Relaxed structures: Ti2TaAl3

One point defect at a time was put into Ti2TaAl3: Al vacancy (next to 4 Al, 4 Ta and 4 Ti); Ti vacancy. The perfect cell has 36 atoms. Its lattice was held, and the atoms relaxed.

A neutral Al vacancy (next to 4 Al, 4 Ta and 4 Ti) in Ti2TaAl3 (Cmmm), 36-atom cell, relaxed in r2SCAN:
{"group": "Cmmm", "cell": {"a": 11.926, "b": 11.96, "c": 8.154}, "sites": [["Al", "2b", 0, 0.5, 0], ["Al", "4g", 0.1667, 0, 0], ["Al", "4h", 0.1677, 0, 0.5], ["Al", "4i", 0, 0.1691, 0], ["Al", "4j", 0, 0.1662, 0.5], ["Al", "8p", 0.1646, 0.3347, 0], ["Al", "8q", 0.1704, 0.3323, 0.5], ["Ta", "4k", 0, 0, 0.2526], ["Ta", "8n", 0, 0.3346, 0.2615], ["Ti", "8o", 0.1661, 0.5, 0.2508], ["Ti", "16r", 0.1649, 0.1673, 0.2465]]}

A neutral Al vacancy (next to 4 Al, 4 Ta and 4 Ti) in Ti2TaAl3 (Cmmm), 36-atom cell, relaxed in PBEsol:
{"group": "Cmmm", "cell": {"a": 11.851, "b": 11.906, "c": 8.117}, "sites": [["Al", "2b", 0, 0.5, 0], ["Al", "4g", 0.1666, 0, 0], ["Al", "4h", 0.1681, 0, 0.5], ["Al", "4i", 0, 0.1691, 0], ["Al", "4j", 0, 0.1668, 0.5], ["Al", "8p", 0.1649, 0.3349, 0], ["Al", "8q", 0.1703, 0.333, 0.5], ["Ta", "4k", 0, 0, 0.2538], ["Ta", "8n", 0, 0.3351, 0.2614], ["Ti", "8o", 0.166, 0.5, 0.2517], ["Ti", "16r", 0.1646, 0.1677, 0.2464]]}

A neutral Ti vacancy in Ti2TaAl3 (Cmmm), 36-atom cell, relaxed in r2SCAN:
{"group": "Amm2", "cell": {"a": 8.154, "b": 11.96, "c": 11.926}, "sites": [["Al", "4c", 0.2473, 0, 0.8324], ["Al", "4c", 0.2489, 0, 0.1654], ["Al", "4c", 0.2504, 0, 0.5006], ["Al", "8f", 0.2488, 0.1668, 0.6664], ["Al", "8f", 0.2489, 0.1674, 0.0002], ["Al", "8f", 0.2491, 0.1667, 0.3337], ["Ta", "2a", 0, 0, 0.3341], ["Ta", "2b", 0.5, 0, 0.3319], ["Ta", "4d", 0, 0.1662, 0.8325], ["Ta", "4e", 0.5, 0.1662, 0.8326], ["Ti", "2a", 0, 0, 0.9981], ["Ti", "2b", 0.5, 0, 0.6674], ["Ti", "2b", 0.5, 0, 0.9998], ["Ti", "4d", 0, 0.1631, 0.5021], ["Ti", "4d", 0, 0.1676, 0.1668], ["Ti", "4e", 0.5, 0.1654, 0.1669], ["Ti", "4e", 0.5, 0.1657, 0.5004]]}

A neutral Ti vacancy in Ti2TaAl3 (Cmmm), 36-atom cell, relaxed in PBEsol:
{"group": "Amm2", "cell": {"a": 8.117, "b": 11.906, "c": 11.851}, "sites": [["Al", "4c", 0.2472, 0, 0.8321], ["Al", "4c", 0.2487, 0, 0.1652], ["Al", "4c", 0.25, 0, 0.5013], ["Al", "8f", 0.2487, 0.1666, 0.6661], ["Al", "8f", 0.2489, 0.1673, 0.0004], ["Al", "8f", 0.2491, 0.1667, 0.3337], ["Ta", "2a", 0, 0, 0.3339], ["Ta", "2b", 0.5, 0, 0.3319], ["Ta", "4d", 0, 0.1662, 0.8325], ["Ta", "4e", 0.5, 0.1662, 0.8326], ["Ti", "2a", 0, 0, 0.9982], ["Ti", "2b", 0.5, 0, 0.6675], ["Ti", "2b", 0.5, 0, 0], ["Ti", "4d", 0, 0.1632, 0.5021], ["Ti", "4d", 0, 0.1675, 0.1668], ["Ti", "4e", 0.5, 0.1652, 0.167], ["Ti", "4e", 0.5, 0.1657, 0.5004]]}
